Relaxed structures: Co3Mn2S2

Biaxial strain was applied to Co3Mn2S2 in the (0001) plane. Positive strain is tensile. The atoms and the rest of the lattice relaxed, so that the only stress is the imposed one.

Co3Mn2S2 (R-3m), spin-polarized, relaxed in PBEsol (Quantum ESPRESSO):
{"group": "R-3m", "cell": {"a": 5.024, "c": 11.937}, "sites": [["Co", "9d", 0, 0.5, 0.5], ["Mn", "3a", 0, 0, 0], ["Mn", "3b", 0, 0, 0.5], ["S", "6c", 0, 0, 0.2963]]}

Co3Mn2S2 (R-3m), -1.5% biaxial strain in the (0001) plane, spin-polarized, relaxed in PBEsol (Quantum ESPRESSO):
{"group": "R-3m", "cell": {"a": 4.949, "c": 12.06}, "sites": [["Co", "9d", 0, 0.5, 0.5], ["Mn", "3a", 0, 0, 0], ["Mn", "3b", 0, 0, 0.5], ["S", "6c", 0, 0, 0.2966]]}

Co3Mn2S2 (R-3m), -3% biaxial strain in the (0001) plane, spin-polarized, relaxed in PBEsol (Quantum ESPRESSO):
{"group": "R-3m", "cell": {"a": 4.873, "c": 12.221}, "sites": [["Co", "9d", 0, 0.5, 0.5], ["Mn", "3a", 0, 0, 0], ["Mn", "3b", 0, 0, 0.5], ["S", "6c", 0, 0, 0.2965]]}

Co3Mn2S2 (R-3m), -4.5% biaxial strain in the (0001) plane, spin-polarized, relaxed in PBEsol (Quantum ESPRESSO):
{"group": "R-3m", "cell": {"a": 4.798, "c": 12.438}, "sites": [["Co", "9d", 0, 0.5, 0.5], ["Mn", "3a", 0, 0, 0], ["Mn", "3b", 0, 0, 0.5], ["S", "6c", 0, 0, 0.2957]]}

Co3Mn2S2 (R-3m), -4.5% biaxial strain in the (0001) plane, other dimensions held, spin-polarized, relaxed in PBEsol (Quantum ESPRESSO):
{"group": "R-3m", "cell": {"a": 4.798, "c": 11.936}, "sites": [["Co", "9d", 0, 0.5, 0.5], ["Mn", "3a", 0, 0, 0], ["Mn", "3b", 0, 0, 0.5], ["S", "6c", 0, 0, 0.3003]]}
